Relaxed structures: IrCo5

A uniaxial stress strained IrCo5 along [100]. Positive strain is tensile. The atoms and the rest of the lattice relaxed, so that the only stress is the imposed one.

IrCo5 (Cmmm), -1% uniaxial strain along [100], spin-polarized, relaxed in PBEsol (VASP):
{"group": "Cmmm", "cell": {"a": 3.511, "b": 10.556, "c": 3.564}, "sites": [["Co", "2d", 0, 0, 0.5], ["Co", "4i", 0, 0.1711, 0], ["Co", "4j", 0, 0.3292, 0.5], ["Ir", "2b", 0, 0.5, 0]]}

IrCo5 (Cmmm), -2% uniaxial strain along [100], spin-polarized, relaxed in PBEsol (VASP):
{"group": "Cmmm", "cell": {"a": 3.476, "b": 10.597, "c": 3.579}, "sites": [["Co", "2d", 0, 0, 0.5], ["Co", "4i", 0, 0.1713, 0], ["Co", "4j", 0, 0.3294, 0.5], ["Ir", "2b", 0, 0.5, 0]]}

IrCo5 (Cmmm), -3% uniaxial strain along [100], spin-polarized, relaxed in PBEsol (VASP):
{"group": "Cmmm", "cell": {"a": 3.44, "b": 10.642, "c": 3.595}, "sites": [["Co", "2d", 0, 0, 0.5], ["Co", "4i", 0, 0.1714, 0], ["Co", "4j", 0, 0.3296, 0.5], ["Ir", "2b", 0, 0.5, 0]]}

IrCo5 (Cmmm), -3% uniaxial strain along [100], other dimensions held, spin-polarized, relaxed in PBEsol (VASP):
{"group": "Cmmm", "cell": {"a": 3.44, "b": 10.521, "c": 3.551}, "sites": [["Co", "2d", 0, 0, 0.5], ["Co", "4i", 0, 0.1713, 0], ["Co", "4j", 0, 0.3296, 0.5], ["Ir", "2b", 0, 0.5, 0]]}
